Relaxed structures: Sc2TaNbN4

Biaxial strain was applied to Sc2TaNbN4 in the (11-20) plane. Positive strain is tensile. The atoms and the rest of the lattice relaxed, so that the only stress is the imposed one.

Sc2TaNbN4 (P3m1), relaxed in PBE (VASP):
{"group": "P3m1", "cell": {"a": 3.088, "c": 21.243}, "sites": [["N", "1b", "1/3", "2/3", 0.1885], ["N", "1b", "1/3", "2/3", 0.313], ["N", "1b", "1/3", "2/3", 0.6871], ["N", "1b", "1/3", "2/3", 0.8119], ["N", "1c", "2/3", "1/3", 0.0645], ["N", "1c", "2/3", "1/3", 0.4373], ["N", "1c", "2/3", "1/3", 0.5626], ["N", "1c", "2/3", "1/3", 0.9344], ["Nb", "1a", 0, 0, 0.8783], ["Nb", "1b", "1/3", "2/3", 0.4999], ["Sc", "1a", 0, 0, 0.1244], ["Sc", "1a", 0, 0, 0.3745], ["Sc", "1a", 0, 0, 0.6242], ["Sc", "1b", "1/3", "2/3", 0.9995], ["Ta", "1c", "2/3", "1/3", 0.2503], ["Ta", "1c", "2/3", "1/3", 0.7497]]}

Sc2TaNbN4 (P3m1), -1.2% biaxial strain in the (11-20) plane, relaxed in PBE (VASP):
{"group": "Cm", "cell": {"a": 5.284, "b": 3.109, "c": 20.989, "beta": 90.0}, "sites": [["N", "2a", 0.1643, 0.5, 0.9344], ["N", "2a", 0.165, 0.5, 0.0644], ["N", "2a", 0.1662, 0.5, 0.4371], ["N", "2a", 0.1665, 0.5, 0.5628], ["N", "2a", 0.3335, 0, 0.1882], ["N", "2a", 0.3341, 0, 0.3131], ["N", "2a", 0.3351, 0, 0.8121], ["N", "2a", 0.3353, 0, 0.687], ["Nb", "2a", 0.3334, 0, 0.4999], ["Nb", "2a", 0.4998, 0.5, 0.8785], ["Sc", "2a", 0.0001, 0, 0.3745], ["Sc", "2a", 0.0009, 0, 0.6243], ["Sc", "2a", 0.3313, 0, 0.9995], ["Sc", "2a", 0.4992, 0.5, 0.1243], ["Ta", "2a", 0.1668, 0.5, 0.2502], ["Ta", "2a", 0.1684, 0.5, 0.7498]]}

Sc2TaNbN4 (P3m1), +1.2% biaxial strain in the (11-20) plane, relaxed in PBE (VASP):
{"group": "Cm", "cell": {"a": 5.412, "b": 3.067, "c": 21.498, "beta": 90.0}, "sites": [["N", "2a", 0.1663, 0.5, 0.8112], ["N", "2a", 0.167, 0.5, 0.6871], ["N", "2a", 0.1684, 0.5, 0.1884], ["N", "2a", 0.1685, 0.5, 0.3128], ["N", "2a", 0.3311, 0, 0.0656], ["N", "2a", 0.3317, 0, 0.9354], ["N", "2a", 0.3333, 0, 0.5626], ["N", "2a", 0.3337, 0, 0.4375], ["Nb", "2a", 0.1676, 0.5, 0.5001], ["Nb", "2a", 0.4999, 0.5, 0.1218], ["Sc", "2a", 0, 0, 0.6254], ["Sc", "2a", 0.0011, 0, 0.3759], ["Sc", "2a", 0.1652, 0.5, 0.0004], ["Sc", "2a", 0.499, 0.5, 0.8755], ["Ta", "2a", 0.3326, 0, 0.7496], ["Ta", "2a", 0.3346, 0, 0.2505]]}

Sc2TaNbN4 (P3m1), +2.4% biaxial strain in the (11-20) plane, relaxed in PBE (VASP):
{"group": "Cm", "cell": {"a": 5.476, "b": 3.048, "c": 21.753, "beta": 90.0}, "sites": [["N", "2a", 0.1653, 0.5, 0.8109], ["N", "2a", 0.1667, 0.5, 0.6872], ["N", "2a", 0.1701, 0.5, 0.3127], ["N", "2a", 0.1702, 0.5, 0.1888], ["N", "2a", 0.3291, 0, 0.0657], ["N", "2a", 0.3301, 0, 0.9354], ["N", "2a", 0.3336, 0, 0.5624], ["N", "2a", 0.3345, 0, 0.4377], ["Nb", "2a", 0.0004, 0, 0.122], ["Nb", "2a", 0.1694, 0.5, 0.5002], ["Sc", "2a", 0.0023, 0, 0.3761], ["Sc", "2a", 0.1643, 0.5, 0.0002], ["Sc", "2a", 0.4979, 0.5, 0.8752], ["Sc", "2a", 0.5, 0.5, 0.6254], ["Ta", "2a", 0.3308, 0, 0.7495], ["Ta", "2a", 0.3353, 0, 0.2507]]}

Sc2TaNbN4 (P3m1), +2.4% biaxial strain in the (11-20) plane, other dimensions held, relaxed in PBE (VASP):
{"group": "Cm", "cell": {"a": 5.476, "b": 3.088, "c": 21.753, "beta": 90.0}, "sites": [["N", "2a", 0.1657, 0.5, 0.8108], ["N", "2a", 0.1666, 0.5, 0.6872], ["N", "2a", 0.1688, 0.5, 0.1887], ["N", "2a", 0.1688, 0.5, 0.3125], ["N", "2a", 0.3305, 0, 0.0662], ["N", "2a", 0.3314, 0, 0.9354], ["N", "2a", 0.3337, 0, 0.5624], ["N", "2a", 0.3344, 0, 0.4376], ["Nb", "2a", 0.1688, 0.5, 0.5001], ["Nb", "2a", 0.4997, 0.5, 0.1219], ["Sc", "2a", 0.0001, 0, 0.6254], ["Sc", "2a", 0.0016, 0, 0.3759], ["Sc", "2a", 0.1654, 0.5, 0.0005], ["Sc", "2a", 0.4987, 0.5, 0.8754], ["Ta", "2a", 0.3314, 0, 0.7495], ["Ta", "2a", 0.3344, 0, 0.2505]]}
